Relaxed structures from a DFT study of B on Ga's site in GaAs (F-43m)

They can include metastable forms and reference structures, such as a clean host or a free molecule. Learned potentials proposed many of the starting structures, and made any amorphous part.

A periodic cell (As27BGa26), relaxed in r2SCAN with forces of up to 0.20 eV/Å left:
54
Lattice="-8.502 0 8.502 0 8.502 8.502 -8.502 8.502 0" pbc="T T T"
Ga -2.784 2.786 0.009
Ga -2.793 0.016 2.793
Ga -5.668 2.842 2.835
Ga -0.008 2.789 2.784
Ga -8.507 5.706 2.799
As -7.084 7.09 4.248
As -4.249 4.257 4.252
As -9.914 9.922 4.257
Ga -5.708 0.017 5.71
Ga -8.496 2.787 5.719
Ga -2.832 2.842 5.668
Ga -5.667 5.675 5.665
Ga -8.499 8.499 5.672
As -7.084 4.258 7.084
As -9.921 7.081 7.081
As -4.25 7.092 7.084
As -12.743 9.922 7.089
As -7.081 9.924 7.082
As -9.913 12.757 7.089
Ga -5.718 2.787 8.49
Ga -14.204 5.707 8.501
Ga -8.502 5.672 8.502
Ga -2.8 5.708 8.501
Ga -11.329 8.499 8.505
Ga -5.674 8.501 8.5
Ga -8.501 11.332 8.503
B -8.497 16.959 8.507
As -15.758 9.758 9.746
As -9.775 15.743 9.771
As -9.919 4.258 9.92
As -12.754 7.091 9.921
As -7.081 7.082 9.924
As -9.921 9.924 9.924
As -4.257 9.923 9.917
As -12.757 12.75 9.906
As -7.088 12.757 9.918
Ga -11.337 5.676 11.338
Ga -14.214 8.513 11.291
Ga -8.504 8.501 11.332
Ga -11.343 11.344 11.341
Ga -14.161 14.165 11.343
As -7.088 9.923 12.749
As -15.597 12.751 12.75
As -9.92 7.092 12.757
As -12.752 9.911 12.754
As -9.908 12.749 12.758
As -12.752 15.604 12.754
Ga -8.5 5.709 14.205
Ga -11.291 8.513 14.217
Ga -14.165 11.345 14.165
Ga -11.344 14.165 14.162
As -12.747 12.75 15.601
As -15.73 15.743 15.735
As -9.743 9.753 15.766

A periodic cell (As27BGa26, charge -2), relaxed in r2SCAN with forces of up to 0.14 eV/Å left:
54
Lattice="-8.502 0 8.502 0 8.502 8.502 -8.502 8.502 0" pbc="T T T"
Ga -11.233 8.452 2.816
As -4.267 4.266 4.238
As -7.101 7.116 4.215
As -9.894 9.961 4.247
Ga -5.715 5.677 5.643
Ga -2.848 2.833 5.655
Ga -11.319 5.652 5.683
Ga -0.029 5.681 5.656
Ga -8.501 8.524 5.664
Ga -2.842 8.487 5.662
Ga -14.185 8.444 5.772
As -7.074 4.238 7.101
As -9.902 7.095 7.099
As -4.287 7.08 7.063
As -7.075 9.938 7.096
As -12.758 9.957 7.109
As -9.944 12.767 7.063
B -0.481 7.958 8.024
Ga -8.491 5.662 8.514
Ga -2.85 5.68 8.476
Ga -11.339 8.522 8.501
Ga -5.655 8.517 8.517
Ga -2.763 11.251 8.515
Ga -8.511 11.368 8.494
Ga -14.196 11.32 8.598
As -9.852 15.664 9.677
As -15.743 9.838 9.766
As -9.905 4.242 9.934
As -12.788 7.117 9.904
As -7.064 7.086 9.941
As -9.909 9.936 9.929
As -12.745 12.774 9.95
As -7.08 12.769 9.922
As -4.224 9.903 9.959
Ga -11.364 5.679 11.294
Ga -14.24 8.602 11.266
Ga -16.909 11.326 11.312
Ga -5.678 11.332 11.331
Ga -8.55 14.231 11.274
Ga -8.488 8.517 11.351
Ga -11.329 11.356 11.363
Ga -14.122 14.195 11.385
As -9.941 7.08 12.72
As -12.755 9.925 12.752
As -7.046 9.898 12.785
As -9.881 12.732 12.788
As -15.555 12.778 12.767
As -12.702 15.627 12.8
Ga -8.493 11.246 14.243
Ga -14.142 11.358 14.179
As -12.716 12.735 15.625
As -9.818 9.668 15.694
As -15.829 15.664 15.657
Ga -14.229 14.233 16.954

A periodic cell (As27BGa26, charge -2, net moment 2 μB), relaxed in r2SCAN with forces of up to 0.30 eV/Å left:
54
Lattice="-8.502 0 8.502 0 8.502 8.502 -8.502 8.502 0" pbc="T T T"
Ga -2.78 2.777 0.003
Ga -5.665 2.839 2.841
Ga -8.502 11.272 2.781
As -7.088 7.088 4.247
As -9.936 9.923 4.232
As -4.246 4.271 4.256
Ga -8.502 2.781 5.725
Ga -5.662 5.684 5.679
Ga -8.511 8.516 5.657
Ga -11.332 11.334 5.665
As -7.083 4.261 7.086
As -9.934 7.085 7.068
As -4.238 7.092 7.104
As -12.766 9.928 7.063
As -7.083 9.929 7.081
As -9.924 12.776 7.08
Ga -8.508 5.679 8.497
Ga -11.342 8.52 8.488
Ga -5.662 8.518 8.511
Ga -14.219 11.27 8.503
Ga -8.503 11.351 8.499
Ga -11.271 14.216 8.546
B -8.489 16.931 8.515
As -15.786 9.743 9.718
As -9.741 15.776 9.757
As -9.921 4.261 9.921
As -12.754 7.092 9.911
As -7.082 7.092 9.927
As -9.922 9.932 9.921
As -4.237 9.922 9.941
As -12.772 12.754 9.9
As -7.076 12.766 9.924
Ga -11.328 5.686 11.34
Ga -14.23 8.513 11.273
Ga -8.496 8.521 11.346
Ga -11.351 11.349 11.34
Ga -8.53 14.216 11.288
Ga -11.283 16.935 11.283
Ga -14.157 14.158 11.352
As -12.759 9.9 12.746
As -15.606 12.753 12.738
As -12.76 15.621 12.747
As -9.905 7.093 12.768
As -7.066 9.922 12.774
As -9.905 12.746 12.76
Ga -11.363 14.162 14.14
Ga -11.286 8.51 14.225
Ga -14.164 11.347 14.156
Ga -16.964 14.217 14.235
Ga -14.218 16.936 14.227
As -12.74 12.743 15.6
As -9.735 9.742 15.774
As -15.746 15.775 15.766
Ga -14.213 14.216 16.973

A periodic cell (As27BGa26, charge -1, net moment 1 μB), relaxed in r2SCAN with forces of up to 0.16 eV/Å left:
54
Lattice="-8.502 0 8.502 0 8.502 8.502 -8.502 8.502 0" pbc="T T T"
Ga -2.79 2.786 0.013
B -8.471 8.451 0.025
Ga -5.665 2.838 2.837
Ga -0.006 2.785 2.782
As -7.094 7.092 4.249
As -9.939 9.925 4.233
As -4.251 4.261 4.252
Ga -8.493 2.788 5.713
Ga -2.829 2.844 5.668
Ga -5.668 5.681 5.667
Ga -8.515 8.521 5.656
As -7.088 4.266 7.082
As -9.932 7.094 7.069
As -4.252 7.092 7.09
As -12.764 9.927 7.063
As -7.087 9.928 7.078
As -9.921 12.77 7.082
Ga -5.716 2.786 8.493
Ga -8.51 5.686 8.492
Ga -11.344 8.522 8.487
Ga -5.669 8.517 8.505
Ga -8.505 11.349 8.497
Ga -11.295 14.218 8.523
As -15.76 9.759 9.739
As -9.773 15.757 9.759
As -9.92 4.266 9.915
As -12.752 7.093 9.909
As -7.088 7.091 9.919
As -9.923 9.93 9.917
As -4.247 9.921 9.931
As -12.774 12.755 9.903
As -7.084 12.76 9.921
Ga -11.337 5.68 11.335
Ga -14.218 8.51 11.287
Ga -8.499 8.519 11.338
Ga -11.35 11.355 11.332
Ga -14.165 14.172 11.342
Ga -8.523 14.218 11.291
Ga -11.296 16.96 11.292
As -15.603 12.755 12.733
As -12.766 15.604 12.74
As -9.913 7.09 12.752
As -12.752 9.915 12.753
As -7.073 9.924 12.76
As -9.915 12.752 12.757
Ga -11.359 14.177 14.146
Ga -11.286 8.506 14.22
Ga -14.173 11.354 14.155
Ga -16.983 14.219 14.212
Ga -14.21 16.964 14.212
As -12.747 12.752 15.59
As -15.741 15.759 15.735
As -9.742 9.756 15.766
Ga -14.213 14.218 16.986

A periodic cell (As64BGa63), relaxed in r2SCAN:
128
Lattice="-11.336 0 11.336 0 11.336 11.336 -11.336 11.336 0" pbc="T T T"
Ga -2.781 2.779 0.01
Ga -8.555 8.553 0.006
Ga -2.78 0.003 2.779
Ga -5.67 2.837 2.834
Ga -0.009 2.778 2.781
Ga -8.501 5.667 2.836
Ga -2.836 5.668 2.836
Ga -5.67 8.501 2.837
Ga -11.328 8.552 2.781
Ga -8.555 11.322 2.781
As -12.758 12.752 4.25
As -4.25 4.249 4.251
As -7.082 7.08 4.253
As -9.922 9.917 4.254
Ga -8.502 2.836 5.667
Ga -2.834 2.836 5.669
Ga -5.668 5.662 5.668
Ga -8.499 8.5 5.666
Ga -2.838 8.5 5.67
Ga -11.34 11.336 5.667
Ga -8.503 14.165 5.662
As -7.085 4.248 7.086
As -9.919 7.083 7.081
As -4.254 7.08 7.083
As -12.753 9.918 7.087
As -7.083 9.921 7.082
As -9.921 12.749 7.085
As -15.589 12.751 7.082
As -12.749 15.589 7.083
Ga -5.666 2.835 8.502
Ga -8.5 5.667 8.5
Ga -2.835 5.667 8.5
Ga -11.336 8.5 8.501
Ga -5.668 8.501 8.498
Ga -14.171 11.337 8.502
Ga -8.501 11.336 8.502
Ga -11.336 14.168 8.502
Ga -5.664 14.165 8.502
Ga -8.506 17.01 8.505
Ga -8.557 0.003 8.557
Ga -11.326 2.779 8.555
Ga -0.007 8.552 8.556
Ga -2.781 11.32 8.555
As -9.916 4.25 9.918
As -12.752 7.084 9.92
As -7.082 7.083 9.918
As -15.585 9.918 9.919
As -9.919 9.918 9.918
As -4.254 9.915 9.922
As -7.084 12.75 9.922
As -18.422 12.751 9.915
As -12.752 12.751 9.92
As -15.587 15.59 9.921
As -9.92 15.584 9.92
As -12.754 18.418 9.919
Ga -8.555 2.777 11.328
Ga -11.336 5.665 11.336
Ga -14.17 8.5 11.337
Ga -8.502 8.5 11.335
Ga -2.781 8.552 11.329
Ga -17.004 11.335 11.333
Ga -11.336 11.334 11.336
Ga -5.667 11.335 11.34
B -0.002 11.335 11.336
Ga -14.171 14.168 11.335
Ga -8.502 14.168 11.336
Ga -17.007 17.001 11.342
Ga -11.336 17.003 11.336
As -21.412 12.592 12.596
As -12.591 21.411 12.591
As -18.418 9.917 12.75
As -18.45 15.556 12.749
As -7.085 15.589 12.749
As -15.561 18.445 12.744
As -12.754 4.25 12.755
As -15.59 7.084 12.753
As -9.92 7.084 12.752
As -12.753 9.918 12.753
As -7.087 9.917 12.753
As -15.586 12.749 12.751
As -9.92 12.751 12.752
As -4.251 12.752 12.757
As -12.752 15.584 12.752
As -9.918 18.418 12.752
Ga -11.337 8.499 14.17
Ga -14.17 11.336 14.171
Ga -8.502 11.336 14.171
Ga -17.01 14.164 14.168
Ga -11.336 14.168 14.17
Ga -19.839 16.998 14.169
Ga -14.167 17.01 14.166
Ga -16.997 19.839 14.167
As -12.754 7.083 15.59
As -15.589 9.921 15.589
As -9.919 9.917 15.585
As -18.45 12.742 15.557
As -12.751 12.75 15.587
As -7.083 12.752 15.589
As -21.259 15.555 15.558
As -15.586 15.587 15.583
As -9.923 15.589 15.588
As -18.42 18.422 15.587
As -12.743 18.445 15.56
As -15.559 21.259 15.56
Ga -17.003 11.342 17.004
Ga -11.332 11.335 17.004
Ga -14.17 14.166 17.008
Ga -22.666 17.002 17
Ga -17.004 17.003 17.004
Ga -11.343 17 17.008
Ga -19.841 19.838 17.01
Ga -14.166 19.838 16.997
Ga -17.004 22.665 17.003
As -12.75 9.916 18.417
As -9.915 12.751 18.421
As -18.424 15.587 18.422
As -21.264 18.446 18.448
As -15.588 18.423 18.421
As -18.449 21.259 18.448
As -15.556 12.743 18.451
As -12.75 15.554 18.451
Ga -14.169 16.998 19.839
Ga -17.012 19.839 19.842
As -15.558 15.555 21.258
As -18.447 18.445 21.264
As -12.598 12.593 21.41
As -21.418 21.413 21.417
Ga -17 17 22.666

A periodic cell (As27BGa26), relaxed in HSE06:
54
Lattice="-8.502 0 8.502 0 8.502 8.502 -8.502 8.502 0" pbc="T T T"
Ga -2.784 2.786 0.009
Ga -2.793 0.016 2.793
Ga -5.668 2.842 2.835
Ga -0.008 2.789 2.784
Ga -8.507 5.706 2.799
As -7.084 7.09 4.248
As -4.249 4.257 4.252
As -9.914 9.922 4.257
Ga -5.708 0.017 5.71
Ga -8.496 2.787 5.719
Ga -2.832 2.842 5.668
Ga -5.667 5.675 5.665
Ga -8.499 8.499 5.672
As -7.084 4.258 7.084
As -9.921 7.081 7.081
As -4.25 7.092 7.084
As -12.743 9.922 7.089
As -7.081 9.924 7.082
As -9.913 12.757 7.089
Ga -5.718 2.787 8.49
Ga -14.204 5.707 8.501
Ga -8.502 5.672 8.502
Ga -2.8 5.708 8.501
Ga -11.329 8.499 8.505
Ga -5.674 8.501 8.5
Ga -8.501 11.332 8.503
B -8.497 16.959 8.507
As -15.758 9.758 9.746
As -9.775 15.743 9.771
As -9.919 4.258 9.92
As -12.754 7.091 9.921
As -7.081 7.082 9.924
As -9.921 9.924 9.924
As -4.257 9.923 9.917
As -12.757 12.75 9.906
As -7.088 12.757 9.918
Ga -11.337 5.676 11.338
Ga -14.214 8.513 11.291
Ga -8.504 8.501 11.332
Ga -11.343 11.344 11.341
Ga -14.161 14.165 11.343
As -7.088 9.923 12.749
As -15.597 12.751 12.75
As -9.92 7.092 12.757
As -12.752 9.911 12.754
As -9.908 12.749 12.758
As -12.752 15.604 12.754
Ga -8.5 5.709 14.205
Ga -11.291 8.513 14.217
Ga -14.165 11.345 14.165
Ga -11.344 14.165 14.162
As -12.747 12.75 15.601
As -15.73 15.743 15.735
As -9.743 9.753 15.766

A periodic cell (As27BGa26, charge -1, net moment 1 μB), relaxed in HSE06:
54
Lattice="-8.502 0 8.502 0 8.502 8.502 -8.502 8.502 0" pbc="T T T"
B -8.475 8.458 0.021
Ga -5.67 2.836 2.836
Ga -0.006 2.785 2.782
As -4.252 4.266 4.247
As -7.091 7.091 4.241
As -9.939 9.922 4.231
Ga -2.832 2.843 5.664
Ga -5.672 5.68 5.668
Ga -8.513 8.518 5.653
As -7.091 4.261 7.083
As -9.934 7.091 7.068
As -4.25 7.092 7.088
As -12.766 9.925 7.062
As -7.088 9.932 7.076
As -9.922 12.77 7.082
Ga -5.716 2.784 8.493
Ga -8.509 5.686 8.495
Ga -11.347 8.518 8.489
Ga -5.666 8.521 8.504
Ga -2.792 11.28 8.509
Ga -8.502 11.353 8.501
Ga -11.292 14.225 8.526
As -15.76 9.763 9.742
As -9.767 15.765 9.757
As -9.922 4.259 9.912
As -12.759 7.092 9.911
As -7.083 7.094 9.92
As -9.927 9.932 9.916
As -4.244 9.919 9.937
As -12.766 12.753 9.9
As -7.08 12.77 9.921
Ga -11.333 5.682 11.332
Ga -14.219 8.516 11.283
Ga -8.5 8.52 11.338
Ga -11.349 11.354 11.339
Ga -14.161 14.169 11.345
Ga -8.53 14.222 11.286
Ga -11.293 16.942 11.289
As -15.605 12.752 12.741
As -12.765 15.609 12.741
As -9.916 7.095 12.757
As -12.752 9.908 12.752
As -7.07 9.918 12.764
As -9.909 12.754 12.758
Ga -11.363 14.173 14.144
Ga -11.285 8.514 14.225
Ga -8.496 11.284 14.213
Ga -14.165 11.353 14.157
Ga -16.981 14.225 14.214
Ga -14.213 16.944 14.216
As -12.747 12.752 15.598
As -15.746 15.765 15.738
As -9.741 9.76 15.765
Ga -14.217 14.224 16.975

A periodic cell (As27BGa26, charge -2), relaxed in HSE06:
54
Lattice="-8.502 0 8.502 0 8.502 8.502 -8.502 8.502 0" pbc="T T T"
Ga -11.226 8.449 2.82
As -4.264 4.264 4.24
As -7.086 7.124 4.203
As -9.886 9.973 4.235
Ga -5.718 5.675 5.644
Ga -2.844 2.828 5.659
Ga -11.323 5.649 5.678
Ga -0.029 5.689 5.665
Ga -8.503 8.521 5.651
Ga -2.834 8.489 5.671
Ga -14.181 8.444 5.78
As -7.067 4.226 7.108
As -9.906 7.096 7.097
As -4.287 7.079 7.064
As -7.076 9.935 7.085
As -12.769 9.97 7.117
As -9.942 12.768 7.065
B -0.494 7.948 8.01
Ga -8.494 5.655 8.512
Ga -2.84 5.688 8.478
Ga -11.352 8.52 8.501
Ga -5.656 8.517 8.515
Ga -2.76 11.247 8.514
Ga -8.511 11.363 8.494
Ga -14.208 11.31 8.626
As -15.766 9.813 9.743
As -9.847 15.673 9.677
As -9.898 4.229 9.941
As -12.8 7.125 9.919
As -7.066 7.082 9.938
As -9.919 9.935 9.929
As -12.739 12.777 9.942
As -7.083 12.774 9.92
As -4.222 9.901 9.963
Ga -11.362 5.676 11.29
Ga -8.49 8.516 11.349
Ga -14.25 8.63 11.255
Ga -16.879 11.316 11.301
Ga -5.679 11.332 11.33
Ga -8.549 14.241 11.275
Ga -11.336 11.355 11.368
Ga -14.121 14.189 11.385
As -9.942 7.081 12.719
As -12.752 9.911 12.757
As -7.043 9.897 12.786
As -9.874 12.734 12.782
As -15.562 12.783 12.773
As -12.706 15.632 12.797
Ga -8.493 11.244 14.246
Ga -14.137 11.358 14.173
As -12.72 12.738 15.632
As -9.814 9.673 15.696
As -15.828 15.671 15.661
Ga -14.228 14.242 16.955

A periodic cell (As27BGa26), relaxed in DD-RSH-CAM:
54
Lattice="-8.502 0 8.502 0 8.502 8.502 -8.502 8.502 0" pbc="T T T"
Ga -2.784 2.786 0.009
Ga -2.793 0.016 2.793
Ga -5.668 2.842 2.835
Ga -0.008 2.789 2.784
Ga -8.507 5.706 2.799
As -7.084 7.09 4.248
As -4.249 4.257 4.252
As -9.914 9.922 4.257
Ga -5.708 0.017 5.71
Ga -8.496 2.787 5.719
Ga -2.832 2.842 5.668
Ga -5.667 5.675 5.665
Ga -8.499 8.499 5.672
As -7.084 4.258 7.084
As -9.921 7.081 7.081
As -4.25 7.092 7.084
As -12.743 9.922 7.089
As -7.081 9.924 7.082
As -9.913 12.757 7.089
Ga -5.718 2.787 8.49
Ga -14.204 5.707 8.501
Ga -8.502 5.672 8.502
Ga -2.8 5.708 8.501
Ga -11.329 8.499 8.505
Ga -5.674 8.501 8.5
Ga -8.501 11.332 8.503
B -8.497 16.959 8.507
As -15.758 9.758 9.746
As -9.775 15.743 9.771
As -9.919 4.258 9.92
As -12.754 7.091 9.921
As -7.081 7.082 9.924
As -9.921 9.924 9.924
As -4.257 9.923 9.917
As -12.757 12.75 9.906
As -7.088 12.757 9.918
Ga -11.337 5.676 11.338
Ga -14.214 8.513 11.291
Ga -8.504 8.501 11.332
Ga -11.343 11.344 11.341
Ga -14.161 14.165 11.343
As -7.088 9.923 12.749
As -15.597 12.751 12.75
As -9.92 7.092 12.757
As -12.752 9.911 12.754
As -9.908 12.749 12.758
As -12.752 15.604 12.754
Ga -8.5 5.709 14.205
Ga -11.291 8.513 14.217
Ga -14.165 11.345 14.165
Ga -11.344 14.165 14.162
As -12.747 12.75 15.601
As -15.73 15.743 15.735
As -9.743 9.753 15.766

A periodic cell (As27BGa26, charge -1, net moment 1 μB), relaxed in DD-RSH-CAM:
54
Lattice="-8.502 0 8.502 0 8.502 8.502 -8.502 8.502 0" pbc="T T T"
B -8.475 8.456 0.021
Ga -5.67 2.835 2.836
As -4.253 4.268 4.247
As -7.091 7.091 4.238
As -9.939 9.921 4.229
Ga -2.833 2.842 5.663
Ga -5.673 5.681 5.668
Ga -8.512 8.517 5.652
As -7.091 4.26 7.082
As -9.934 7.092 7.068
As -4.248 7.092 7.088
As -12.768 9.925 7.062
As -7.088 9.932 7.076
As -9.922 12.774 7.082
Ga -5.72 2.782 8.496
Ga -8.509 5.685 8.495
Ga -11.348 8.518 8.49
Ga -5.665 8.521 8.503
Ga -2.788 11.277 8.505
Ga -8.501 11.355 8.502
Ga -11.293 14.228 8.532
As -15.763 9.761 9.738
As -9.766 15.77 9.757
As -9.923 4.259 9.911
As -12.761 7.092 9.912
As -7.083 7.094 9.92
As -9.927 9.933 9.916
As -4.243 9.921 9.936
As -12.766 12.751 9.899
As -7.079 12.773 9.922
Ga -8.505 2.783 11.28
Ga -11.333 5.683 11.331
Ga -14.221 8.521 11.281
Ga -8.5 8.52 11.34
Ga -11.349 11.354 11.34
Ga -14.162 14.169 11.344
Ga -8.536 14.223 11.286
Ga -11.295 16.939 11.286
As -15.607 12.75 12.741
As -12.764 15.61 12.742
As -9.917 7.095 12.759
As -12.751 9.905 12.753
As -7.071 9.919 12.766
As -9.907 12.752 12.759
Ga -11.363 14.171 14.144
Ga -11.282 8.518 14.228
Ga -8.5 11.281 14.217
Ga -14.164 11.352 14.157
Ga -16.975 14.228 14.214
Ga -14.214 16.942 14.215
As -12.746 12.75 15.6
As -15.746 15.77 15.74
As -9.736 9.757 15.769
Ga -14.216 14.225 16.97

A periodic cell (As27BGa26, charge -2), relaxed in DD-RSH-CAM:
54
Lattice="-8.502 0 8.502 0 8.502 8.502 -8.502 8.502 0" pbc="T T T"
Ga -2.757 2.745 0.015
Ga -11.22 8.451 2.825
As -4.266 4.265 4.239
As -7.094 7.121 4.206
As -9.886 9.972 4.242
Ga -5.714 5.677 5.643
Ga -2.845 2.833 5.658
Ga -11.321 5.648 5.681
Ga -0.029 5.687 5.661
Ga -8.502 8.521 5.658
Ga -2.834 8.49 5.67
Ga -14.175 8.444 5.786
As -7.069 4.233 7.104
As -9.907 7.095 7.096
As -4.287 7.081 7.066
As -7.076 9.937 7.091
As -12.762 9.969 7.117
As -9.941 12.769 7.065
B -0.504 7.937 8.001
Ga -8.495 5.657 8.511
Ga -2.843 5.685 8.478
Ga -11.345 8.52 8.501
Ga -5.657 8.515 8.516
Ga -8.512 11.364 8.494
Ga -14.21 11.309 8.62
As -15.775 9.804 9.733
As -9.851 15.676 9.677
As -9.902 4.236 9.94
As -12.797 7.122 9.91
As -7.067 7.082 9.937
As -9.914 9.935 9.928
As -12.745 12.775 9.947
As -7.083 12.774 9.919
As -4.222 9.898 9.963
Ga -11.365 5.678 11.294
Ga -8.489 8.515 11.349
Ga -14.252 8.621 11.253
Ga -16.886 11.315 11.298
Ga -5.678 11.33 11.331
Ga -8.555 14.241 11.275
Ga -11.33 11.356 11.367
Ga -14.119 14.197 11.386
As -9.94 7.083 12.718
As -12.756 9.917 12.753
As -7.042 9.893 12.787
As -9.871 12.734 12.786
As -15.557 12.78 12.767
As -12.701 15.635 12.802
Ga -8.491 11.243 14.249
Ga -14.138 11.358 14.179
As -12.717 12.736 15.636
As -9.811 9.675 15.7
As -15.829 15.675 15.657
Ga -14.228 14.243 16.95
